Relaxed structures: MgCdZnO3

One point defect at a time was put into MgCdZnO3: O vacancy (next to 1 Mg and 3 Zn); Zn vacancy; Zn interstitial. The perfect cell has 48 atoms. Its lattice was held, and the atoms relaxed.

MgCdZnO3 (P63mc), relaxed in r2SCAN+D3(BJ):
{"group": "P6_3mc", "cell": {"a": 3.319, "c": 16.425}, "sites": [["Cd", "2b", "1/3", "2/3", 0.996], ["Mg", "2b", "1/3", "2/3", 0.3275], ["O", "2b", "1/3", "2/3", 0.2084], ["O", "2b", "1/3", "2/3", 0.5539], ["O", "2b", "1/3", "2/3", 0.862], ["Zn", "2b", "1/3", "2/3", 0.672]]}

MgCdZnO3 (P63mc), relaxed in HSE06:
{"group": "P6_3mc", "cell": {"a": 3.348, "c": 16.422}, "sites": [["Cd", "2b", "1/3", "2/3", 0.0031], ["Mg", "2b", "1/3", "2/3", 0.6722], ["O", "2b", "1/3", "2/3", 0.1376], ["O", "2b", "1/3", "2/3", 0.4475], ["O", "2b", "1/3", "2/3", 0.7917], ["Zn", "2b", "1/3", "2/3", 0.3282]]}

A neutral O vacancy (next to 1 Mg and 3 Zn) in MgCdZnO3 (P63mc), 48-atom cell, relaxed in r2SCAN:
{"group": "P3m1", "cell": {"a": 6.667, "c": 16.468}, "sites": [["Cd", "1a", 0, 0, 0.505], ["Cd", "1b", "1/3", "2/3", 0.0041], ["Cd", "3d", 0.3332, 0.1666, 0.004], ["Cd", "3d", 0.5012, 0.0024, 0.5025], ["Mg", "1a", 0, 0, 0.1728], ["Mg", "1b", "1/3", "2/3", 0.6717], ["Mg", "3d", 0.0006, 0.5003, 0.1735], ["Mg", "3d", 0.334, 0.167, 0.6724], ["O", "1a", 0, 0, 0.6384], ["O", "1a", 0, 0, 0.9464], ["O", "1b", "1/3", "2/3", 0.1386], ["O", "1b", "1/3", "2/3", 0.4471], ["O", "1b", "1/3", "2/3", 0.7913], ["O", "3d", 0, 0.5, 0.9465], ["O", "3d", 0.3296, 0.1648, 0.4446], ["O", "3d", 0.3317, 0.1658, 0.1392], ["O", "3d", 0.3335, 0.1668, 0.7917], ["O", "3d", 0.5002, 0.0004, 0.6372], ["O", "3d", 0.5006, 0.0012, 0.2926], ["Zn", "1a", 0, 0, 0.8281], ["Zn", "1b", "1/3", "2/3", 0.3291], ["Zn", "3d", 0.0003, 0.5001, 0.8282], ["Zn", "3d", 0.3227, 0.1614, 0.3268]]}

A neutral O vacancy (next to 1 Mg and 3 Zn) in MgCdZnO3 (P63mc), 48-atom cell, relaxed in PBEsol:
{"group": "P3m1", "cell": {"a": 6.665, "c": 16.424}, "sites": [["Cd", "1a", 0, 0, 0.5049], ["Cd", "1b", "1/3", "2/3", 0.0039], ["Cd", "3d", 0.3331, 0.1666, 0.0043], ["Cd", "3d", 0.5013, 0.0026, 0.5027], ["Mg", "1a", 0, 0, 0.1726], ["Mg", "1b", "1/3", "2/3", 0.6714], ["Mg", "3d", 0.001, 0.5005, 0.1728], ["Mg", "3d", 0.3339, 0.167, 0.672], ["O", "1a", 0, 0, 0.6379], ["O", "1a", 0, 0, 0.9468], ["O", "1b", "1/3", "2/3", 0.1381], ["O", "1b", "1/3", "2/3", 0.4475], ["O", "1b", "1/3", "2/3", 0.7917], ["O", "3d", 0.3295, 0.1647, 0.4446], ["O", "3d", 0.3316, 0.1658, 0.1392], ["O", "3d", 0.3334, 0.1667, 0.7921], ["O", "3d", 0.5002, 0.0003, 0.9469], ["O", "3d", 0.5002, 0.0004, 0.6369], ["O", "3d", 0.5004, 0.0007, 0.2928], ["Zn", "1a", 0, 0, 0.8283], ["Zn", "1b", "1/3", "2/3", 0.3293], ["Zn", "3d", 0.0001, 0.5001, 0.8283], ["Zn", "3d", 0.3262, 0.1631, 0.3269]]}

A neutral O vacancy (next to 1 Mg and 3 Zn) in MgCdZnO3 (P63mc), 48-atom cell, relaxed in r2SCAN+D3(BJ):
{"group": "P3m1", "cell": {"a": 6.638, "c": 16.425}, "sites": [["Cd", "1a", 0, 0, 0.5055], ["Cd", "1b", "1/3", "2/3", 0.0045], ["Cd", "3d", 0.3331, 0.1666, 0.0045], ["Cd", "3d", 0.5015, 0.003, 0.5024], ["Mg", "1a", 0, 0, 0.1736], ["Mg", "1b", "1/3", "2/3", 0.6715], ["Mg", "3d", 0.0006, 0.5003, 0.1737], ["Mg", "3d", 0.3342, 0.1671, 0.6724], ["O", "1a", 0, 0, 0.6387], ["O", "1a", 0, 0, 0.9463], ["O", "1b", "1/3", "2/3", 0.1387], ["O", "1b", "1/3", "2/3", 0.447], ["O", "1b", "1/3", "2/3", 0.7911], ["O", "3d", 0.3288, 0.1644, 0.4441], ["O", "3d", 0.3316, 0.1658, 0.1394], ["O", "3d", 0.3336, 0.1668, 0.7916], ["O", "3d", 0.5, 0.0001, 0.9464], ["O", "3d", 0.5002, 0.0005, 0.6371], ["O", "3d", 0.5007, 0.0015, 0.2927], ["Zn", "1a", 0, 0, 0.828], ["Zn", "1b", "1/3", "2/3", 0.329], ["Zn", "3d", 0.0003, 0.5001, 0.8281], ["Zn", "3d", 0.3199, 0.1599, 0.3264]]}

A neutral O vacancy (next to 1 Mg and 3 Zn) in MgCdZnO3 (P63mc), 48-atom cell, relaxed in HSE06:
{"group": "P3m1", "cell": {"a": 6.696, "c": 16.422}, "sites": [["Cd", "1a", 0, 0, 0.5037], ["Cd", "1b", "1/3", "2/3", 0.0035], ["Cd", "3d", 0.3334, 0.1667, 0.0032], ["Cd", "3d", 0.5008, 0.0015, 0.5024], ["Mg", "1a", 0, 0, 0.1719], ["Mg", "1b", "1/3", "2/3", 0.6717], ["Mg", "3d", 0.0007, 0.5003, 0.1731], ["Mg", "3d", 0.3337, 0.1669, 0.6721], ["O", "1a", 0, 0, 0.6378], ["O", "1a", 0, 0, 0.9475], ["O", "1b", "1/3", "2/3", 0.1381], ["O", "1b", "1/3", "2/3", 0.4482], ["O", "1b", "1/3", "2/3", 0.7914], ["O", "3d", 0.0002, 0.5001, 0.9476], ["O", "3d", 0.3311, 0.1656, 0.4463], ["O", "3d", 0.332, 0.166, 0.1384], ["O", "3d", 0.3334, 0.1667, 0.7917], ["O", "3d", 0.5001, 0.0003, 0.6372], ["O", "3d", 0.5005, 0.001, 0.2925], ["Zn", "1a", 0, 0, 0.8281], ["Zn", "1b", "1/3", "2/3", 0.329], ["Zn", "3d", 0.0002, 0.5001, 0.8281], ["Zn", "3d", 0.3253, 0.1626, 0.3274]]}

A neutral Zn vacancy in MgCdZnO3 (P63mc), 48-atom cell, spin-polarized, relaxed in r2SCAN:
{"group": "P3m1", "cell": {"a": 6.667, "c": 16.468}, "sites": [["Cd", "1a", 0, 0, 0.0049], ["Cd", "1c", "2/3", "1/3", 0.5078], ["Cd", "3d", 0.1639, 0.3278, 0.503], ["Cd", "3d", 0.5004, 0.0008, 0.002], ["Mg", "1a", 0, 0, 0.6716], ["Mg", "1c", "2/3", "1/3", 0.1714], ["Mg", "3d", 0.0017, 0.5008, 0.6729], ["Mg", "3d", 0.168, 0.3361, 0.171], ["O", "1a", 0, 0, 0.1399], ["O", "1a", 0, 0, 0.4473], ["O", "1a", 0, 0, 0.7911], ["O", "1c", "2/3", "1/3", 0.2919], ["O", "1c", "2/3", "1/3", 0.6406], ["O", "1c", "2/3", "1/3", 0.9447], ["O", "3d", 0.0009, 0.5004, 0.7921], ["O", "3d", 0.1655, 0.331, 0.946], ["O", "3d", 0.1671, 0.3342, 0.6383], ["O", "3d", 0.1899, 0.3798, 0.2895], ["O", "3d", 0.5009, 0.0019, 0.136], ["O", "3d", 0.5015, 0.003, 0.4486], ["Zn", "1c", "2/3", "1/3", 0.8267], ["Zn", "3d", 0.1661, 0.3323, 0.8277], ["Zn", "3d", 0.5027, 0.0054, 0.3317]]}

A neutral Zn vacancy in MgCdZnO3 (P63mc), 48-atom cell, spin-polarized, relaxed in PBEsol (doubtful):
{"group": "P3m1", "cell": {"a": 6.665, "c": 16.424}, "sites": [["Cd", "1a", 0, 0, 0.0048], ["Cd", "1c", "2/3", "1/3", 0.5061], ["Cd", "3d", 0.0001, 0.5, 0.0029], ["Cd", "3d", 0.1673, 0.3346, 0.5033], ["Mg", "1a", 0, 0, 0.6698], ["Mg", "1c", "2/3", "1/3", 0.1715], ["Mg", "3d", 0.0011, 0.5005, 0.6725], ["Mg", "3d", 0.1672, 0.3345, 0.1718], ["O", "1a", 0, 0, 0.1379], ["O", "1a", 0, 0, 0.4568], ["O", "1a", 0, 0, 0.7909], ["O", "1c", "2/3", "1/3", 0.293], ["O", "1c", "2/3", "1/3", 0.639], ["O", "1c", "2/3", "1/3", 0.9457], ["O", "3d", 0, 0.5, 0.7927], ["O", "3d", 0.1659, 0.3317, 0.9459], ["O", "3d", 0.1677, 0.3355, 0.6385], ["O", "3d", 0.1854, 0.3709, 0.2902], ["O", "3d", 0.5009, 0.0019, 0.1358], ["O", "3d", 0.5015, 0.0029, 0.4474], ["Zn", "1c", "2/3", "1/3", 0.8276], ["Zn", "3d", 0.0004, 0.5002, 0.3286], ["Zn", "3d", 0.166, 0.332, 0.8275]]}

A neutral Zn vacancy in MgCdZnO3 (P63mc), 48-atom cell, spin-polarized, relaxed in r2SCAN+D3(BJ):
{"group": "P3m1", "cell": {"a": 6.638, "c": 16.425}, "sites": [["Cd", "1a", 0, 0, 0.0054], ["Cd", "1c", "2/3", "1/3", 0.5083], ["Cd", "3d", 0.1625, 0.325, 0.5025], ["Cd", "3d", 0.5004, 0.0009, 0.0025], ["Mg", "1a", 0, 0, 0.6716], ["Mg", "1c", "2/3", "1/3", 0.1718], ["Mg", "3d", 0.0019, 0.5009, 0.6726], ["Mg", "3d", 0.1678, 0.3357, 0.1716], ["O", "1a", 0, 0, 0.1401], ["O", "1a", 0, 0, 0.4435], ["O", "1a", 0, 0, 0.791], ["O", "1c", "2/3", "1/3", 0.2921], ["O", "1c", "2/3", "1/3", 0.6408], ["O", "1c", "2/3", "1/3", 0.9445], ["O", "3d", 0.0011, 0.5005, 0.7918], ["O", "3d", 0.1655, 0.3311, 0.9459], ["O", "3d", 0.1669, 0.3338, 0.6378], ["O", "3d", 0.1887, 0.3775, 0.2901], ["O", "3d", 0.5009, 0.0017, 0.1363], ["O", "3d", 0.5014, 0.0028, 0.4488], ["Zn", "1c", "2/3", "1/3", 0.8265], ["Zn", "3d", 0.1662, 0.3323, 0.8277], ["Zn", "3d", 0.5025, 0.005, 0.3317]]}

A neutral Zn vacancy in MgCdZnO3 (P63mc), 48-atom cell, spin-polarized, relaxed in HSE06:
{"group": "P3m1", "cell": {"a": 6.696, "c": 16.422}, "sites": [["Cd", "1a", 0, 0, 0.0044], ["Cd", "1c", "2/3", "1/3", 0.5094], ["Cd", "3d", 0.163, 0.326, 0.5041], ["Cd", "3d", 0.5006, 0.0012, 0.9994], ["Mg", "1a", 0, 0, 0.6717], ["Mg", "1c", "2/3", "1/3", 0.1695], ["Mg", "3d", 0.0023, 0.5011, 0.6735], ["Mg", "3d", 0.1695, 0.3391, 0.1677], ["O", "1a", 0, 0, 0.1407], ["O", "1a", 0, 0, 0.45], ["O", "1a", 0, 0, 0.7916], ["O", "1c", "2/3", "1/3", 0.2906], ["O", "1c", "2/3", "1/3", 0.6418], ["O", "1c", "2/3", "1/3", 0.9449], ["O", "3d", 0.0011, 0.5006, 0.7929], ["O", "3d", 0.1648, 0.3296, 0.9471], ["O", "3d", 0.1673, 0.3347, 0.6397], ["O", "3d", 0.1984, 0.3969, 0.2864], ["O", "3d", 0.5014, 0.0027, 0.1337], ["O", "3d", 0.5017, 0.0035, 0.4509], ["Zn", "1c", "2/3", "1/3", 0.8259], ["Zn", "3d", 0.1658, 0.3317, 0.8274], ["Zn", "3d", 0.5061, 0.0122, 0.3349]]}

A neutral Zn interstitial in MgCdZnO3 (P63mc), 48-atom cell, spin-polarized, relaxed in r2SCAN (doubtful: the result may have an error that comes from the set-up or the analysis):
49
Lattice="6.6673 0 0 -3.3337 5.7741 0 0 0 16.4678" pbc="T T T"
O 0.033 1.894 2.179
O 3.367 1.905 2.177
O -1.643 4.798 2.18
O 1.71 4.798 2.179
Mg 0.034 3.83 2.566
Mg 1.706 0.947 2.689
Mg 5.028 0.947 2.689
Mg 3.367 3.823 2.689
O 0.034 3.83 4.524
O 1.697 0.941 4.668
O 5.038 0.941 4.669
O 3.367 3.834 4.668
Zn 0.034 2.007 5.115
Zn -1.545 4.742 5.113
Zn 1.613 4.741 5.115
Zn 3.367 1.905 5.326
Zn -3.299 5.754 6.542
O 0.035 1.847 7.14
O -1.682 4.82 7.137
O 1.751 4.821 7.14
O 3.368 1.905 7.257
Cd 0.034 3.83 8.184
Cd 1.777 0.985 8.383
Cd 4.959 0.986 8.383
Cd 3.369 3.743 8.383
O 0.035 3.829 10.439
O 1.711 0.948 10.56
O 5.025 0.948 10.56
O 3.368 3.818 10.56
Mg 0.035 1.921 11.056
Mg 3.368 1.905 11.119
Mg -1.618 4.784 11.056
Mg 1.688 4.784 11.056
O 0.034 1.914 13.009
O -1.625 4.787 13.009
O 1.693 4.787 13.009
O 3.368 1.905 13.051
Zn 1.695 0.939 13.568
Zn 5.041 0.939 13.568
Zn 0.034 3.83 13.593
Zn 3.368 3.837 13.568
O 1.702 0.943 15.507
O 5.033 0.943 15.507
O 0.034 3.83 15.536
O 3.367 3.829 15.507
Cd 0.034 1.892 16.418
Cd 3.367 1.905 16.419
Cd -1.645 4.799 16.418
Cd 1.712 4.799 16.418

A neutral Zn interstitial in MgCdZnO3 (P63mc), 48-atom cell, spin-polarized, relaxed in PBEsol (doubtful: the result may have an error that comes from the set-up or the analysis):
49
Lattice="6.6647 0 0 -3.3324 5.7718 0 0 0 16.4242" pbc="T T T"
O 0.033 1.893 2.172
O 3.365 1.905 2.17
O -1.643 4.796 2.173
O 1.709 4.797 2.172
Mg 0.034 3.828 2.552
Mg 1.705 0.946 2.674
Mg 5.025 0.947 2.674
Mg 3.365 3.822 2.674
O 0.035 3.828 4.524
O 1.697 0.942 4.665
O 5.031 0.943 4.664
O 3.365 3.831 4.665
Zn 0.031 2.002 5.104
Zn -1.547 4.741 5.102
Zn 1.614 4.744 5.104
Zn 3.363 1.906 5.304
Zn -3.294 5.75 6.529
O 0.036 1.85 7.139
O -1.673 4.814 7.137
O 1.748 4.815 7.139
O 3.367 1.904 7.234
Cd 0.037 3.826 8.173
Cd 1.783 0.986 8.354
Cd 4.954 0.988 8.352
Cd 3.37 3.735 8.354
O 0.034 3.828 10.402
O 1.708 0.947 10.514
O 5.025 0.947 10.513
O 3.366 3.819 10.514
Mg 0.034 1.92 11.016
Mg -1.619 4.783 11.017
Mg 1.687 4.783 11.016
Mg 3.367 1.904 11.076
O 0.033 1.913 12.976
O 3.366 1.905 13.016
O -1.626 4.786 12.976
O 1.692 4.786 12.976
Zn 1.693 0.939 13.535
Zn 5.038 0.939 13.535
Zn 3.366 3.836 13.535
Zn 0.033 3.829 13.558
O 1.702 0.943 15.471
O 5.031 0.943 15.471
O 0.034 3.829 15.499
O 3.366 3.826 15.471
Cd 0.034 1.891 16.379
Cd 3.367 1.904 16.382
Cd -1.644 4.797 16.379
Cd 1.711 4.796 16.379

A neutral Zn interstitial in MgCdZnO3 (P63mc), 48-atom cell, spin-polarized, relaxed in r2SCAN+D3(BJ) (doubtful: the result may have an error that comes from the set-up or the analysis):
49
Lattice="6.6384 0 0 -3.3192 5.7491 0 0 0 16.4251" pbc="T T T"
O 0.033 1.884 2.174
O 3.353 1.897 2.174
O -1.637 4.778 2.175
O 1.705 4.778 2.174
Mg 0.034 3.813 2.552
Mg 1.7 0.943 2.684
Mg 5.006 0.943 2.684
Mg 3.353 3.806 2.684
O 0.034 3.813 4.501
O 1.69 0.937 4.657
O 5.015 0.937 4.657
O 3.353 3.816 4.657
Zn 0.033 2.001 5.1
Zn -1.536 4.719 5.098
Zn 1.603 4.72 5.1
Zn 3.352 1.897 5.317
Zn -3.285 5.729 6.52
O 0.035 1.846 7.114
O -1.668 4.796 7.113
O 1.738 4.796 7.114
O 3.353 1.897 7.243
Cd 0.034 3.813 8.169
Cd 1.764 0.978 8.364
Cd 4.943 0.979 8.364
Cd 3.354 3.732 8.364
O 0.034 3.813 10.414
O 1.703 0.944 10.536
O 5.003 0.944 10.535
O 3.353 3.802 10.536
Mg 0.034 1.913 11.027
Mg -1.612 4.763 11.027
Mg 1.68 4.763 11.027
Mg 3.353 1.897 11.09
O 0.034 1.907 12.975
O 3.353 1.897 13.017
O -1.617 4.766 12.975
O 1.685 4.766 12.975
Zn 1.687 0.935 13.53
Zn 5.019 0.935 13.53
Zn 3.353 3.821 13.53
Zn 0.034 3.813 13.558
O 1.695 0.94 15.463
O 5.011 0.94 15.463
O 0.034 3.813 15.496
O 3.353 3.811 15.463
Cd 0.034 1.882 16.38
Cd 3.353 1.897 16.382
Cd -1.639 4.779 16.38
Cd 1.707 4.779 16.38
